Computed properties of Cs4CdZnGe2 (C2/m)

This crystal was built from Cs4CdZnPb2 (C2/m) by replacing Pb by Ge.

r2SCAN: meta-GGA DFT (VASP), gave the structure
HSE06: hybrid DFT (VASP), at the r2SCAN geometry
PBEsol: plane-wave DFT (VASP), relaxed for itself

Computing times, on virtual CPUs of a shared Intel Xeon server
Method | k-points | One run
r2SCAN (VASP) | 4×4×4 | 4.7 min on 4 CPUs
PBEsol (VASP) | 4×4×4 | 3.4 min on 1 CPU
revTPSS (VASP) | 4×4×4 | 5.7 min on 2 CPUs
TASK (VASP) | 4×4×4 | 7.5 min on 2 CPUs
revM06 (VASP) | 2×2×2 | 94 s on 8 CPUs
HSE06 (VASP) | 2×2×2 | 84 s on 8 CPUs
One run is the wall time to compute the 8-atom cell from scratch, at fixed geometry with those k-points, plus any analysis of its bands, orbitals and charges, which differs between methods.

The crystal is monoclinic (C2/m). Its primitive cell in fractional coordinates:
a, b, c = 7.127, 7.127, 6.757 Å; α, β, γ = 90.24°, 90.24°, 110.14°
Zn 0 0 0.5
Cd 0 0 0
Cs 0.8136 0.4793 0.7486
Cs 0.1864 0.5207 0.2514
Cs 0.5207 0.1864 0.2514
Cs 0.4793 0.8136 0.7486
Ge 0.2256 0.2256 0.7327
Ge 0.7744 0.7744 0.2673

Property | Method and value
Band gap (eV) | r2SCAN gives 0.59, HSE06 gives 0.83, PBEsol gives 0.30
Formation energy (eV/atom) | r2SCAN gives −0.199, PBEsol gives −0.126
Volume per atom (Å³) | r2SCAN gives 40.27, PBEsol gives 38.20
Harmonic-mean electron mass (m_e) | r2SCAN gives 0.519, PBEsol gives 0.386
Harmonic-mean hole mass (m_e) | r2SCAN gives 0.64, PBEsol gives 0.42

In r2SCAN the gap is direct; the valence edge is mainly Ge p; the conduction edge is mainly Cs d, Ge p and Cd p. revM06 typically makes a semiconductor's gap 1.3 eV too wide. The hybrid revM06 in the program VASP disagrees on the band gap, giving 1.91 eV. TASK in the program VASP disagrees on the band gap, giving 1.09 eV.

At 0 K, the machine-learned potential MACE-MPA-0 finds no imaginary vibration in a supercell of 64 atoms.